Relaxed structures: ZrTaNb2N4

Biaxial strain was applied to ZrTaNb2N4 in the (0001) plane. Positive strain is tensile. The atoms and the rest of the lattice relaxed, so that the only stress is the imposed one.

ZrTaNb2N4 (P3m1), relaxed in r2SCAN (VASP):
{"group": "P3m1", "cell": {"a": 3.009, "c": 11.175}, "sites": [["N", "1b", "1/3", "2/3", 0.0063], ["N", "1b", "1/3", "2/3", 0.2509], ["N", "1b", "1/3", "2/3", 0.5001], ["N", "1b", "1/3", "2/3", 0.7429], ["Nb", "1a", 0, 0, 0.3745], ["Nb", "1c", "2/3", "1/3", 0.1254], ["Ta", "1c", "2/3", "1/3", 0.6246], ["Zr", "1a", 0, 0, 0.8753]]}

ZrTaNb2N4 (P3m1), relaxed in LDA (VASP):
{"group": "P3m1", "cell": {"a": 2.98, "c": 10.991}, "sites": [["N", "1b", "1/3", "2/3", 0.0066], ["N", "1b", "1/3", "2/3", 0.251], ["N", "1b", "1/3", "2/3", 0.4995], ["N", "1b", "1/3", "2/3", 0.743], ["Nb", "1a", 0, 0, 0.3744], ["Nb", "1c", "2/3", "1/3", 0.1257], ["Ta", "1c", "2/3", "1/3", 0.6243], ["Zr", "1a", 0, 0, 0.8754]]}

ZrTaNb2N4 (P3m1), -2.4% biaxial strain in the (0001) plane, relaxed in r2SCAN (VASP):
{"group": "P3m1", "cell": {"a": 2.937, "c": 11.306}, "sites": [["N", "1b", "1/3", "2/3", 0.0066], ["N", "1b", "1/3", "2/3", 0.2509], ["N", "1b", "1/3", "2/3", 0.4998], ["N", "1b", "1/3", "2/3", 0.7429], ["Nb", "1a", 0, 0, 0.3745], ["Nb", "1c", "2/3", "1/3", 0.1255], ["Ta", "1c", "2/3", "1/3", 0.6245], ["Zr", "1a", 0, 0, 0.8753]]}

ZrTaNb2N4 (P3m1), -2.4% biaxial strain in the (0001) plane, relaxed in LDA (VASP):
{"group": "P3m1", "cell": {"a": 2.909, "c": 11.134}, "sites": [["N", "1b", "1/3", "2/3", 0.0068], ["N", "1b", "1/3", "2/3", 0.2509], ["N", "1b", "1/3", "2/3", 0.4993], ["N", "1b", "1/3", "2/3", 0.743], ["Nb", "1a", 0, 0, 0.3744], ["Nb", "1c", "2/3", "1/3", 0.1258], ["Ta", "1c", "2/3", "1/3", 0.6242], ["Zr", "1a", 0, 0, 0.8754]]}

ZrTaNb2N4 (P3m1), -1.2% biaxial strain in the (0001) plane, relaxed in r2SCAN (VASP):
{"group": "P3m1", "cell": {"a": 2.973, "c": 11.238}, "sites": [["N", "1b", "1/3", "2/3", 0.0064], ["N", "1b", "1/3", "2/3", 0.2509], ["N", "1b", "1/3", "2/3", 0.4999], ["N", "1b", "1/3", "2/3", 0.7429], ["Nb", "1a", 0, 0, 0.3745], ["Nb", "1c", "2/3", "1/3", 0.1255], ["Ta", "1c", "2/3", "1/3", 0.6245], ["Zr", "1a", 0, 0, 0.8753]]}

ZrTaNb2N4 (P3m1), -1.2% biaxial strain in the (0001) plane, relaxed in LDA (VASP):
{"group": "P3m1", "cell": {"a": 2.945, "c": 11.062}, "sites": [["N", "1b", "1/3", "2/3", 0.0067], ["N", "1b", "1/3", "2/3", 0.251], ["N", "1b", "1/3", "2/3", 0.4994], ["N", "1b", "1/3", "2/3", 0.743], ["Nb", "1a", 0, 0, 0.3744], ["Nb", "1c", "2/3", "1/3", 0.1257], ["Ta", "1c", "2/3", "1/3", 0.6243], ["Zr", "1a", 0, 0, 0.8754]]}

ZrTaNb2N4 (P3m1), +1.2% biaxial strain in the (0001) plane, relaxed in r2SCAN (VASP):
{"group": "P3m1", "cell": {"a": 3.045, "c": 11.112}, "sites": [["N", "1b", "1/3", "2/3", 0.0061], ["N", "1b", "1/3", "2/3", 0.2509], ["N", "1b", "1/3", "2/3", 0.5002], ["N", "1b", "1/3", "2/3", 0.7429], ["Nb", "1a", 0, 0, 0.3745], ["Nb", "1c", "2/3", "1/3", 0.1253], ["Ta", "1c", "2/3", "1/3", 0.6247], ["Zr", "1a", 0, 0, 0.8753]]}

ZrTaNb2N4 (P3m1), +1.2% biaxial strain in the (0001) plane, relaxed in LDA (VASP):
{"group": "P3m1", "cell": {"a": 3.016, "c": 10.92}, "sites": [["N", "1b", "1/3", "2/3", 0.0064], ["N", "1b", "1/3", "2/3", 0.2511], ["N", "1b", "1/3", "2/3", 0.4997], ["N", "1b", "1/3", "2/3", 0.743], ["Nb", "1a", 0, 0, 0.3744], ["Nb", "1c", "2/3", "1/3", 0.1256], ["Ta", "1c", "2/3", "1/3", 0.6244], ["Zr", "1a", 0, 0, 0.8754]]}

ZrTaNb2N4 (P3m1), +2.4% biaxial strain in the (0001) plane, relaxed in r2SCAN (VASP):
{"group": "P3m1", "cell": {"a": 3.081, "c": 11.047}, "sites": [["N", "1b", "1/3", "2/3", 0.0059], ["N", "1b", "1/3", "2/3", 0.2509], ["N", "1b", "1/3", "2/3", 0.5004], ["N", "1b", "1/3", "2/3", 0.743], ["Nb", "1a", 0, 0, 0.3745], ["Nb", "1c", "2/3", "1/3", 0.1251], ["Ta", "1c", "2/3", "1/3", 0.6249], ["Zr", "1a", 0, 0, 0.8754]]}

ZrTaNb2N4 (P3m1), +2.4% biaxial strain in the (0001) plane, relaxed in LDA (VASP):
{"group": "P3m1", "cell": {"a": 3.052, "c": 10.847}, "sites": [["N", "1b", "1/3", "2/3", 0.0062], ["N", "1b", "1/3", "2/3", 0.2511], ["N", "1b", "1/3", "2/3", 0.4998], ["N", "1b", "1/3", "2/3", 0.7431], ["Nb", "1a", 0, 0, 0.3744], ["Nb", "1c", "2/3", "1/3", 0.1254], ["Ta", "1c", "2/3", "1/3", 0.6245], ["Zr", "1a", 0, 0, 0.8755]]}

ZrTaNb2N4 (P3m1), +2.4% biaxial strain in the (0001) plane, other dimensions held, relaxed in r2SCAN (VASP):
{"group": "P3m1", "cell": {"a": 3.081, "c": 11.175}, "sites": [["N", "1b", "1/3", "2/3", 0.0062], ["N", "1b", "1/3", "2/3", 0.251], ["N", "1b", "1/3", "2/3", 0.5004], ["N", "1b", "1/3", "2/3", 0.7427], ["Nb", "1a", 0, 0, 0.3745], ["Nb", "1c", "2/3", "1/3", 0.1252], ["Ta", "1c", "2/3", "1/3", 0.6248], ["Zr", "1a", 0, 0, 0.8753]]}

ZrTaNb2N4 (P3m1), +2.4% biaxial strain in the (0001) plane, other dimensions held, relaxed in LDA (VASP):
{"group": "P3m1", "cell": {"a": 3.052, "c": 10.991}, "sites": [["N", "1b", "1/3", "2/3", 0.0065], ["N", "1b", "1/3", "2/3", 0.2511], ["N", "1b", "1/3", "2/3", 0.4999], ["N", "1b", "1/3", "2/3", 0.7427], ["Nb", "1a", 0, 0, 0.3744], ["Nb", "1c", "2/3", "1/3", 0.1255], ["Ta", "1c", "2/3", "1/3", 0.6244], ["Zr", "1a", 0, 0, 0.8754]]}
